Relaxed structures: ZrPdS4

Biaxial strain was applied to ZrPdS4 in the (100) plane. Positive strain is tensile. Indices refer to the conventional cell of the ordered crystal (P2/m). On the hexagonal axes of the simpler crystal in which Pd and Zr aren't told apart, (100) is of the type {0001}. The atoms and the rest of the lattice relaxed, so that the only stress is the imposed one.

ZrPdS4 (P2/m), relaxed in LDA (VASP):
{"group": "P2/m", "cell": {"a": 5.43, "b": 3.577, "c": 5.778, "beta": 93.05}, "sites": [["Pd", "1f", 0, 0.5, 0.5], ["S", "2m", 0.2563, 0, 0.6482], ["S", "2n", 0.278, 0.5, 0.1835], ["Zr", "1a", 0, 0, 0]]}

ZrPdS4 (P2/m), relaxed in vdW-DF (SIESTA):
{"group": "P2/m", "cell": {"a": 6.009, "b": 3.694, "c": 6.121, "beta": 91.08}, "sites": [["Pd", "1f", 0, 0.5, 0.5], ["S", "2m", 0.2357, 0, 0.6491], ["S", "2n", 0.2494, 0.5, 0.1746], ["Zr", "1a", 0, 0, 0]]}

ZrPdS4 (P2/m), -1.2% biaxial strain in the (100) plane, relaxed in rVV10 (our DFT code):
{"group": "P2/m", "cell": {"a": 5.728, "b": 3.626, "c": 5.972, "beta": 92.01}, "sites": [["Pd", "1f", 0, 0.5, 0.5], ["S", "2m", 0.2491, 0, 0.65], ["S", "2n", 0.266, 0.5, 0.1792], ["Zr", "1a", 0, 0, 0]]}

ZrPdS4 (P2/m), -1.2% biaxial strain in the (100) plane, relaxed in r2SCAN+rVV10 (our DFT code):
{"group": "P2/m", "cell": {"a": 5.776, "b": 3.575, "c": 5.896, "beta": 91.95}, "sites": [["Pd", "1f", 0, 0.5, 0.5], ["S", "2m", 0.2427, 0, 0.6471], ["S", "2n", 0.2603, 0.5, 0.1821], ["Zr", "1a", 0, 0, 0]]}

ZrPdS4 (P2/m), +1.2% biaxial strain in the (100) plane, relaxed in rVV10 (our DFT code):
{"group": "P2/m", "cell": {"a": 5.597, "b": 3.714, "c": 6.117, "beta": 91.85}, "sites": [["Pd", "1f", 0, 0.5, 0.5], ["S", "2m", 0.2463, 0, 0.6496], ["S", "2n", 0.2644, 0.5, 0.1791], ["Zr", "1a", 0, 0, 0]]}

ZrPdS4 (P2/m), +1.2% biaxial strain in the (100) plane, relaxed in r2SCAN+rVV10 (our DFT code):
{"group": "P2/m", "cell": {"a": 5.652, "b": 3.662, "c": 6.039, "beta": 91.85}, "sites": [["Pd", "1f", 0, 0.5, 0.5], ["S", "2m", 0.2396, 0, 0.6467], ["S", "2n", 0.2583, 0.5, 0.1824], ["Zr", "1a", 0, 0, 0]]}

ZrPdS4 (P2/m), +2.4% biaxial strain in the (100) plane, relaxed in rVV10 (our DFT code):
{"group": "P2/m", "cell": {"a": 5.513, "b": 3.758, "c": 6.19, "beta": 91.88}, "sites": [["Pd", "1f", 0, 0.5, 0.5], ["S", "2m", 0.2456, 0, 0.6501], ["S", "2n", 0.2642, 0.5, 0.1795], ["Zr", "1a", 0, 0, 0]]}

ZrPdS4 (P2/m), +2.4% biaxial strain in the (100) plane, relaxed in LDA (VASP):
{"group": "P2/m", "cell": {"a": 5.312, "b": 3.663, "c": 5.916, "beta": 92.81}, "sites": [["Pd", "1f", 0, 0.5, 0.5], ["S", "2m", 0.2526, 0, 0.6471], ["S", "2n", 0.2755, 0.5, 0.1837], ["Zr", "1a", 0, 0, 0]]}

ZrPdS4 (P2/m), +2.4% biaxial strain in the (100) plane, relaxed in r2SCAN+rVV10 (our DFT code):
{"group": "P2/m", "cell": {"a": 5.589, "b": 3.705, "c": 6.111, "beta": 91.8}, "sites": [["Pd", "1f", 0, 0.5, 0.5], ["S", "2m", 0.2381, 0, 0.6466], ["S", "2n", 0.2572, 0.5, 0.1825], ["Zr", "1a", 0, 0, 0]]}

ZrPdS4 (P2/m), +2.4% biaxial strain in the (100) plane, relaxed in vdW-DF (SIESTA):
{"group": "P2/m", "cell": {"a": 5.881, "b": 3.782, "c": 6.269, "beta": 91.04}, "sites": [["Pd", "1f", 0, 0.5, 0.5], ["S", "2m", 0.2331, 0, 0.6496], ["S", "2n", 0.2476, 0.5, 0.1751], ["Zr", "1a", 0, 0, 0]]}

ZrPdS4 (P2/m), +2.4% biaxial strain in the (100) plane, other dimensions held, relaxed in rVV10 (our DFT code):
{"group": "P2/m", "cell": {"a": 5.663, "b": 3.758, "c": 6.19, "beta": 91.96}, "sites": [["Pd", "1f", 0, 0.5, 0.5], ["S", "2m", 0.2405, 0, 0.65], ["S", "2n", 0.2577, 0.5, 0.1801], ["Zr", "1a", 0, 0, 0]]}

ZrPdS4 (P2/m), +2.4% biaxial strain in the (100) plane, other dimensions held, relaxed in r2SCAN+rVV10 (our DFT code):
{"group": "P2/m", "cell": {"a": 5.715, "b": 3.705, "c": 6.111, "beta": 91.94}, "sites": [["Pd", "1f", 0, 0.5, 0.5], ["S", "2m", 0.2337, 0, 0.647], ["S", "2n", 0.2518, 0.5, 0.1833], ["Zr", "1a", 0, 0, 0]]}
